Crystal record: Sc6Si2TeSe3 (C2)

This crystal was built from Sc3SiSe2 (Immm) by replacing 25% of the Se by Te in an ordered pattern.

How was it computed?
r2SCAN: meta-GGA DFT (our DFT code), gave the structure
PBEsol: plane-wave DFT (our DFT code), relaxed for itself
PET-MAD-S 1.6: machine-learned potential, relaxed for itself

Computing times, on virtual CPUs of a shared AMD EPYC server
Method | k-points | One run
r2SCAN (our DFT code) | 5×5×5 | 98 s on 1 CPU
PBEsol (our DFT code) | 5×5×5 | 71 s on 1 CPU
r2SCAN+SOC (our DFT code) | 5×5×5 | 2.4 min on 2 CPUs
PET-MAD-S 1.6 | n/a | under 1 s on 1 CPU
One run is the wall time to compute the 12-atom cell from scratch, at fixed geometry with those k-points, plus any analysis of its bands, orbitals and charges, which differs between methods.

The density of states is a broadened average over interpolated bands, and can be 20% or more from the value at the Fermi level itself.

What does the calculation predict?
Formation energy (eV/atom): r2SCAN gives −1.459, PBEsol gives −1.331, PET-MAD-S 1.6 gives −1.450
Volume per atom (Å³): r2SCAN gives 21.35, PBEsol gives 20.52, PET-MAD-S 1.6 gives 21.51
Bulk modulus (GPa): PBEsol gives 82, PET-MAD-S 1.6 gives 69
Density of states within 0.4 eV of E_F (states/eV per atom): r2SCAN gives 0.36, PBEsol gives 0.37

It has no band gap in r2SCAN, and the states at the Fermi level are mainly Sc d. LDA in the program GPAW has no result, as it didn't converge within the allowed steps.

What is known of its stability?
At 0 K, r2SCAN finds no imaginary vibration at the zone centre. Its r2SCAN energy of mixing from Sc3SiSe2 and Sc3SiTe2 in the Immm structure is +13 meV/atom.

Where are the atoms?
The crystal is monoclinic (C2). Its primitive cell in POSCAR format:
Sc6Si2TeSe3
1.0
3.9135 5.5176 0
-3.9101 5.5152 0
-1.9568 -2.7588 5.9371
Si Sc Te Se
2 6 1 3
Direct
0.2494 0.25 0.9988
0.7536 0.75 0.0071
0.0017 0.9933 0.988
0.4863 0.5067 0.988
0.8427 0.5066 0.7004
0.3576 0.9934 0.7004
0.6435 0.9952 0.3099
0.1664 0.5048 0.3099
0.9203 0.25 0.3406
0.4194 0.75 0.3387
0.5814 0.25 0.6628
0.0777 0.75 0.6555